Computed properties of CoPt2NiGe4 (Pm)

The starting structure is that of NiGe (Pnma), with 1/2 of the Ni replaced by Pt and 1/4 of the Ni replaced by Co in one ordered arrangement.

Structure relaxed by r2SCAN in the program VASP. Relaxed separately: PBEsol (VASP) and the machine-learned potential PET-OMat-S.

Computing times, on virtual CPUs of a shared AMD EPYC server
Method | k-points | One run
r2SCAN (VASP) | 7×11×6 | not given
r2SCAN (GPAW) | 7×11×6 | 6.1 min on 8 CPUs
PBEsol (VASP) | 7×11×6 | not given
LAK (VASP) | 7×11×6 | not given
PET-OMat-S | n/a | under 1 s on 1 CPU
One run is the wall time to compute the 8-atom cell from scratch, at fixed geometry with those k-points, plus any analysis of its bands, orbitals and charges, which differs between methods.

The properties listed below are for a state with no moment on Co or Ni. The density of states is a broadened average over interpolated bands, and can be 20% or more from the value at the Fermi level itself.

data_CoPt2NiGe4
_symmetry_space_group_name_H-M 'Pm'
_symmetry_Int_Tables_number 6
_cell_length_a 5.421
_cell_length_b 3.582
_cell_length_c 6.061
_cell_angle_alpha 90
_cell_angle_beta 90.26
_cell_angle_gamma 90
loop_
_atom_site_label
_atom_site_fract_x
_atom_site_fract_y
_atom_site_fract_z
Co1 0.0033 0 0.8025
Ni1 0.9967 0.5 0.1942
Ge1 0.711 0 0.0804
Ge2 0.2865 0.5 0.9154
Ge3 0.1704 0 0.4154
Ge4 0.83 0.5 0.592
Pt1 0.5008 0 0.7001
Pt2 0.5013 0.5 0.3001

At 0 K, PET-OMat-S finds no imaginary vibration in a supercell of 64 atoms.

Method | Formation energy (eV/atom) | Volume per atom (Å³) | Bulk modulus (GPa) | Density of states at E_F (states/eV per atom)
r2SCAN | −0.360 | 14.71 | n/a | 0.35
PBEsol | −0.442 | 14.51 | n/a | 0.36
PET-OMat-S | −0.374 | 15.19 | 138 | n/a

It has no band gap in r2SCAN.